Computed properties of Mg6La4LiAg (Fmm2)

This crystal was modelled from Mg3La2Ag (Pmm2) by replacing 50% of the Ag by Cu in an ordered pattern, then replacing Cu by Li.

Structure relaxed by r2SCAN in our DFT code. Relaxed separately: the hybrid HSE06 (our DFT code), PBEsol (our DFT code) and the machine-learned potential SevenNet-l3i5.

Computing times, on virtual CPUs of a shared AMD EPYC server
Method | k-points | One run
r2SCAN (our DFT code) | 6×6×6 | 2.7 min on 1 CPU
PBEsol (our DFT code) | 6×6×6 | 96 s on 1 CPU
r2SCAN+SOC (our DFT code) | 6×6×6 | 1.9 min on 4 CPUs
HSEsol (our DFT code) | 6×6×6 | 91 s on 12 CPUs
HSE06 (our DFT code) | 6×6×6 | 86 s on 12 CPUs
SevenNet-l3i5 | n/a | under 1 s on 1 CPU
One run is the wall time to compute the 12-atom cell from scratch, at fixed geometry with those k-points, plus any analysis of its bands, orbitals and charges, which differs between methods.

HSE06 tends to make a metal's bands too wide and its moments too large, so a GGA is often nearer to measurement. The density of states is a broadened average over interpolated bands, and can be 20% or more from the value at the Fermi level itself.

data_Mg6La4LiAg
_symmetry_space_group_name_H-M 'Fmm2'
_symmetry_Int_Tables_number 42
_cell_length_a 6.719
_cell_length_b 10.63
_cell_length_c 18.395
_cell_angle_alpha 90
_cell_angle_beta 90
_cell_angle_gamma 90
loop_
_atom_site_label
_atom_site_fract_x
_atom_site_fract_y
_atom_site_fract_z
Mg1 0 0.2456 0.3393
Mg2 0 0.2511 0.1716
Mg3 0 0 0.5854
Mg4 0 0 0.0892
Li1 0 0 0.9225
Ag1 0 0 0.423
La1 0.25 0.25 0.002
La2 0.2461 0 0.2589

Property | r2SCAN | HSE06 | PBEsol | SevenNet-l3i5
Formation energy (eV/atom) | −0.112 | −0.134 | −0.100 | −0.115
Volume per atom (Å³) | 27.37 | 27.61 | 26.18 | 27.65
Bulk modulus (GPa) | n/a | n/a | 37 | n/a
Density of states within 0.4 eV of E_F (states/eV per atom) | 0.76 | 0.64 | 0.82 | n/a
Shear modulus (GPa) | n/a | n/a | 21 | n/a
Debye temperature from elasticity (K) | n/a | n/a | 245 | n/a
Highest phonon at Γ (cm⁻¹) | 306 | n/a | 312 | 242

It has no band gap in r2SCAN. It has none in HSEsol or HSE06 either. PBEsol in the program GPAW has no result, as it didn't converge within the allowed steps.

At 0 K, r2SCAN finds no imaginary vibration at the zone centre, though SevenNet-l3i5 finds it unstable, with imaginary vibration at the zone centre (down to 145i cm⁻¹).